Crystal record: Mo3HfCN3 (P4mm)

Mo3HfCN3 was built from Ti3HfCN3 (P4mm; itself made from TiN by substitution) by replacing Ti by Mo.

r2SCAN: meta-GGA DFT (our DFT code), gave the structure
HSE06: hybrid DFT (our DFT code), at the r2SCAN geometry
PBEsol: plane-wave DFT (our DFT code), relaxed for itself
MACE-MPA-0: machine-learned potential, relaxed for itself

Computing times, on virtual CPUs of a shared AMD EPYC server
Method | k-points | One run
r2SCAN (our DFT code) | 13×13×5 | 75 s on 1 CPU
PBEsol (our DFT code) | 13×13×5 | 48 s on 1 CPU
r2SCAN+SOC (our DFT code) | 13×13×5 | 2.6 min on 1 CPU
MS1 (VASP) | 13×13×5 | not given
HSE06 (our DFT code) | 11×11×4 | 73 s on 6 CPUs
HISS (our DFT code) | 11×11×4 | 68 s on 6 CPUs
MACE-MPA-0 | n/a | under 1 s on 1 CPU
One run is the wall time to compute the 8-atom cell from scratch, at fixed geometry with those k-points, plus any analysis of its bands, orbitals and charges, which differs between methods.

A machine-learned potential finds that this structure, once disturbed, distorts and gains at least 38 meV per atom. The formation energy's elemental references include diamond-cubic C. HSE06 tends to make a metal's bands too wide and its moments too large, so a GGA is often nearer to measurement. The density of states is a broadened average over interpolated bands, and can be 20% or more from the value at the Fermi level itself.

Formation energy (eV/atom): r2SCAN gives −0.528, PBEsol gives −0.570, MACE-MPA-0 gives −0.571
Volume per atom (Å³): r2SCAN gives 10.60, PBEsol gives 10.37, MACE-MPA-0 gives 10.99
Density of states at E_F (states/eV per atom): r2SCAN gives 0.59, HSE06 gives 0.49, PBEsol gives 0.57
Highest phonon at Γ (cm⁻¹): PBEsol gives 579, MACE-MPA-0 gives 585

It has no band gap in r2SCAN, and the states at the Fermi level are mainly Mo d. It has none in HSE06 or HISS either. MS1 in the program VASP disagrees on the formation energy, giving −0.366 eV/atom.

At 0 K, PBEsol finds it unstable, with imaginary vibration at the zone centre (down to 219i cm⁻¹).

Tetragonal, P4mm (No. 99), with a = 3.054 Å, c = 9.092 Å
C 1a (0, 0, 0.730)
N 1b (1/2, 1/2, 0.512), 1a (0, 0, 0.234), 1b (1/2, 1/2, 0.011)
Mo 1b (1/2, 1/2, 0.757), 1a (0, 0, 0.488), 1b (1/2, 1/2, 0.282)
Hf 1a (0, 0, 0.988)